Relaxed structures: Tm2PdPtSb2

In Tm2PdPtSb2, every Sb atom was replaced by P, As or Bi. Each began in the structure of Tm2PdPtSb2, and the atoms and the lattice relaxed within its symmetry.

Tm2PdPtSb2 (P-4m2), spin-polarized, relaxed in PBEsol:
{"group": "P-4m2", "cell": {"a": 4.608, "c": 6.52}, "sites": [["Pd", "1a", 0, 0, 0], ["Pt", "1c", 0.5, 0.5, 0.5], ["Sb", "2g", 0, 0.5, 0.7495], ["Tm", "2g", 0, 0.5, 0.2495]]}

Tm2PdPtSb2 (P-4m2), spin-polarized, relaxed in r2SCAN:
{"group": "P-4m2", "cell": {"a": 4.637, "c": 6.551}, "sites": [["Pd", "1a", 0, 0, 0], ["Pt", "1c", 0.5, 0.5, 0.5], ["Sb", "2g", 0, 0.5, 0.7496], ["Tm", "2g", 0, 0.5, 0.2496]]}

Tm2PdPtP2 (P-4m2), spin-polarized, relaxed in r2SCAN:
{"group": "P-4m2", "cell": {"a": 4.394, "c": 6.209}, "sites": [["P", "2g", 0, 0.5, 0.7457], ["Pd", "1a", 0, 0, 0], ["Pt", "1c", 0.5, 0.5, 0.5], ["Tm", "2g", 0, 0.5, 0.2457]]}

Tm2PdPtAs2 (P-4m2), spin-polarized, relaxed in r2SCAN:
{"group": "P-4m2", "cell": {"a": 4.479, "c": 6.327}, "sites": [["As", "2g", 0, 0.5, 0.7484], ["Pd", "1a", 0, 0, 0], ["Pt", "1c", 0.5, 0.5, 0.5], ["Tm", "2g", 0, 0.5, 0.2478]]}

Tm2PdPtBi2 (P-4m2), spin-polarized, relaxed in r2SCAN:
{"group": "P-4m2", "cell": {"a": 4.729, "c": 6.685}, "sites": [["Bi", "2g", 0, 0.5, 0.753], ["Pd", "1a", 0, 0, 0], ["Pt", "1c", 0.5, 0.5, 0.5], ["Tm", "2g", 0, 0.5, 0.2536]]}

Tm2PdPtBi2 (P-4m2), held on the lattice of Tm2PdPtSb2, spin-polarized, relaxed in PBEsol:
{"group": "P-4m2", "cell": {"a": 4.608, "c": 6.52}, "sites": [["Bi", "2g", 0, 0.5, 0.753], ["Pd", "1a", 0, 0, 0], ["Pt", "1c", 0.5, 0.5, 0.5], ["Tm", "2g", 0, 0.5, 0.252]]}

Tm2PdPtBi2 (P-4m2), held on the lattice of Tm2PdPtSb2, spin-polarized, relaxed in r2SCAN:
{"group": "P-4m2", "cell": {"a": 4.637, "c": 6.55}, "sites": [["Bi", "2g", 0, 0.5, 0.7527], ["Pd", "1a", 0, 0, 0], ["Pt", "1c", 0.5, 0.5, 0.5], ["Tm", "2g", 0, 0.5, 0.2514]]}
